Relaxed structures: BAl4PSb4

In BAl4PSb4, a fraction x of the Sb atoms was replaced by As. Every composition used one cell of 20 atoms with 8 of these sites, and the atoms and the lattice relaxed.

BAl4PSb4 (Cm), relaxed in r2SCAN (VASP):
{"group": "Cm", "cell": {"a": 7.168, "b": 4.141, "c": 17.276, "beta": 97.93}, "sites": [["Al", "2a", 0.2011, 0, 0.6037], ["Al", "2a", 0.2962, 0.5, 0.3886], ["Al", "2a", 0.4034, 0, 0.2102], ["Al", "2a", 0.4982, 0.5, 0.9949], ["B", "2a", 0.0992, 0.5, 0.7976], ["P", "2a", 0.25, 0.5, 0.25], ["Sb", "2a", 0.0544, 0.5, 0.6633], ["Sb", "2a", 0.1496, 0, 0.4487], ["Sb", "2a", 0.3515, 0, 0.0546], ["Sb", "2a", 0.4462, 0.5, 0.8384]]}

BAl4PSb4 (Cm), relaxed in PBEsol (VASP):
{"group": "Cm", "cell": {"a": 7.137, "b": 4.124, "c": 17.255, "beta": 97.89}, "sites": [["Al", "2a", 0.2011, 0, 0.6038], ["Al", "2a", 0.296, 0.5, 0.3881], ["Al", "2a", 0.4034, 0, 0.2101], ["Al", "2a", 0.498, 0.5, 0.9941], ["B", "2a", 0.0995, 0.5, 0.7984], ["P", "2a", 0.2499, 0.5, 0.2495], ["Sb", "2a", 0.0547, 0.5, 0.6646], ["Sb", "2a", 0.1497, 0, 0.4491], ["Sb", "2a", 0.3516, 0, 0.0547], ["Sb", "2a", 0.446, 0.5, 0.8376]]}

B2Al8P2Sb7As (Pm), relaxed in PBEsol (VASP):
{"group": "Pm", "cell": {"a": 7.079, "b": 4.089, "c": 17.085, "beta": 97.9}, "sites": [["Al", "1a", 0.0157, 0, 0.9989], ["Al", "1a", 0.2023, 0, 0.6162], ["Al", "1a", 0.5972, 0, 0.7916], ["Al", "1a", 0.8001, 0, 0.3941], ["Al", "1b", 0.0999, 0.5, 0.7989], ["Al", "1b", 0.2977, 0.5, 0.3979], ["Al", "1b", 0.4827, 0.5, 0.0017], ["Al", "1b", 0.7076, 0.5, 0.6135], ["As", "1b", 0.1462, 0.5, 0.9457], ["B", "1a", 0.3994, 0, 0.2008], ["B", "1b", 0.9002, 0.5, 0.196], ["P", "1a", 0.2494, 0, 0.7562], ["P", "1b", 0.754, 0.5, 0.7533], ["Sb", "1a", 0.0564, 0, 0.1573], ["Sb", "1a", 0.444, 0, 0.3356], ["Sb", "1a", 0.6502, 0, 0.9472], ["Sb", "1a", 0.8511, 0, 0.5499], ["Sb", "1b", 0.3506, 0.5, 0.5543], ["Sb", "1b", 0.5498, 0.5, 0.1596], ["Sb", "1b", 0.9455, 0.5, 0.3314]]}

BAl4PSb2As2 (Pm), relaxed in PBEsol (VASP):
{"group": "Pm", "cell": {"a": 6.919, "b": 3.991, "c": 16.67, "beta": 97.98}, "sites": [["Al", "1a", 0.0156, 0, 0.0001], ["Al", "1a", 0.2141, 0, 0.6077], ["Al", "1a", 0.5962, 0, 0.792], ["Al", "1a", 0.813, 0, 0.3871], ["Al", "1b", 0.1019, 0.5, 0.7966], ["Al", "1b", 0.2801, 0.5, 0.4001], ["Al", "1b", 0.4916, 0.5, 0.0153], ["Al", "1b", 0.6885, 0.5, 0.6058], ["As", "1b", 0.1553, 0.5, 0.9474], ["As", "1b", 0.345, 0.5, 0.5506], ["As", "1b", 0.5562, 0.5, 0.1659], ["As", "1b", 0.9436, 0.5, 0.3314], ["B", "1a", 0.4077, 0, 0.2015], ["B", "1b", 0.8927, 0.5, 0.2039], ["P", "1a", 0.2503, 0, 0.7506], ["P", "1b", 0.7512, 0.5, 0.7496], ["Sb", "1a", 0.0525, 0, 0.1606], ["Sb", "1a", 0.445, 0, 0.3383], ["Sb", "1a", 0.647, 0, 0.9504], ["Sb", "1a", 0.8525, 0, 0.545]]}

B2Al8P2SbAs7 (Pm), relaxed in PBEsol (VASP):
{"group": "Pm", "cell": {"a": 6.76, "b": 3.891, "c": 16.246, "beta": 97.96}, "sites": [["Al", "1a", 0.2011, 0, 0.6071], ["Al", "1a", 0.6008, 0, 0.7977], ["Al", "1a", 0.8153, 0, 0.3942], ["Al", "1a", 0.9995, 0, 0.0078], ["Al", "1b", 0.0986, 0.5, 0.8012], ["Al", "1b", 0.2805, 0.5, 0.4001], ["Al", "1b", 0.5038, 0.5, 0.0057], ["Al", "1b", 0.703, 0.5, 0.6011], ["As", "1a", 0.0518, 0, 0.1612], ["As", "1a", 0.6506, 0, 0.9497], ["As", "1a", 0.8538, 0, 0.5463], ["As", "1b", 0.1503, 0.5, 0.9536], ["As", "1b", 0.3481, 0.5, 0.5514], ["As", "1b", 0.554, 0.5, 0.1589], ["As", "1b", 0.943, 0.5, 0.3318], ["B", "1a", 0.3957, 0, 0.1942], ["B", "1b", 0.9029, 0.5, 0.2017], ["P", "1a", 0.2502, 0, 0.7535], ["P", "1b", 0.7511, 0.5, 0.7486], ["Sb", "1a", 0.4459, 0, 0.3342]]}

BAl4PAs4 (Cm), relaxed in r2SCAN (VASP):
{"group": "Cm", "cell": {"a": 6.7, "b": 3.87, "c": 16.075, "beta": 97.97}, "sites": [["Al", "2a", 0.003, 0, 0.0088], ["Al", "2a", 0.0997, 0.5, 0.7991], ["Al", "2a", 0.2003, 0, 0.6009], ["Al", "2a", 0.2971, 0.5, 0.3912], ["As", "2a", 0.0545, 0, 0.1635], ["As", "2a", 0.1509, 0.5, 0.9528], ["As", "2a", 0.3482, 0.5, 0.5446], ["As", "2a", 0.445, 0, 0.3351], ["B", "2a", 0.4015, 0, 0.2045], ["P", "2a", 0.2497, 0, 0.7494]]}

BAl4PAs4 (Cm), relaxed in PBEsol (VASP):
{"group": "Cm", "cell": {"a": 6.687, "b": 3.863, "c": 16.104, "beta": 97.94}, "sites": [["Al", "2a", 0.0032, 0, 0.0095], ["Al", "2a", 0.0998, 0.5, 0.7992], ["Al", "2a", 0.2005, 0, 0.6013], ["Al", "2a", 0.2971, 0.5, 0.3911], ["As", "2a", 0.0547, 0, 0.1642], ["As", "2a", 0.1509, 0.5, 0.9527], ["As", "2a", 0.3481, 0.5, 0.5443], ["As", "2a", 0.4447, 0, 0.3341], ["B", "2a", 0.4013, 0, 0.204], ["P", "2a", 0.2498, 0, 0.7494]]}
